Computed properties of WTaSTe3 (P3m1)

This crystal was built from WMoSTe3 (P3m1; itself made from MoTe2 by substitution) by replacing Mo by Ta.

Method
Structure relaxed by rev-vdW-DF2 in the program VASP.

Computing times, on virtual CPUs of a shared server
Method | k-points | One run
rev-vdW-DF2 (VASP) | 13×13×3 | 2.6 min on 1 CPU
revTPSS (VASP) | 13×13×3 | 3.6 min on 2 CPUs
One run is the wall time to compute the 6-atom cell from scratch, at fixed geometry with those k-points, plus any analysis of its bands, orbitals and charges, which differs between methods.

The density of states is a broadened average over interpolated bands, and can be 20% or more from the value at the Fermi level itself. The formation energy's elemental references include the S8 molecule.

Structure
The crystal is trigonal (P3m1). Its primitive cell in extended XYZ format, in Å:
6
Lattice="3.4905 0 0 -1.7453 3.0229 0 0 0 13.6628" pbc="T T T"
S 1.745 1.008 5.082
Ta 1.745 1.008 10.156
Te 0 2.015 8.242
Te 1.745 1.008 1.781
Te 0 2.015 12.074
W 0 2.015 3.653

Properties
Formation energy (eV/atom): rev-vdW-DF2 gives −0.319
Volume per atom (Å³): rev-vdW-DF2 gives 24.03
Density of states at E_F (states/eV per atom): rev-vdW-DF2 gives 0.74

It has no band gap in rev-vdW-DF2, and the states at the Fermi level are mainly Ta d and Te p.